Relaxed structures: Sr2HfRuO6

In Sr2HfRuO6, every Sr atom was replaced by Ca, Sn or Pb. Each began in the structure of Sr2HfRuO6, and the atoms and the lattice relaxed within its symmetry.

Sn2HfRuO6 (C2/m), spin-polarized, relaxed in PBE:
{"group": "C2/m", "cell": {"a": 9.757, "b": 5.696, "c": 5.856, "beta": 125.6}, "sites": [["Hf", "2b", 0, 0.5, 0], ["O", "4i", 0.243, 0, 0.8046], ["O", "8j", 0.0503, 0.2437, 0.3024], ["Ru", "2c", 0, 0, 0.5], ["Sn", "4i", 0.2485, 0.5, 0.7076]]}
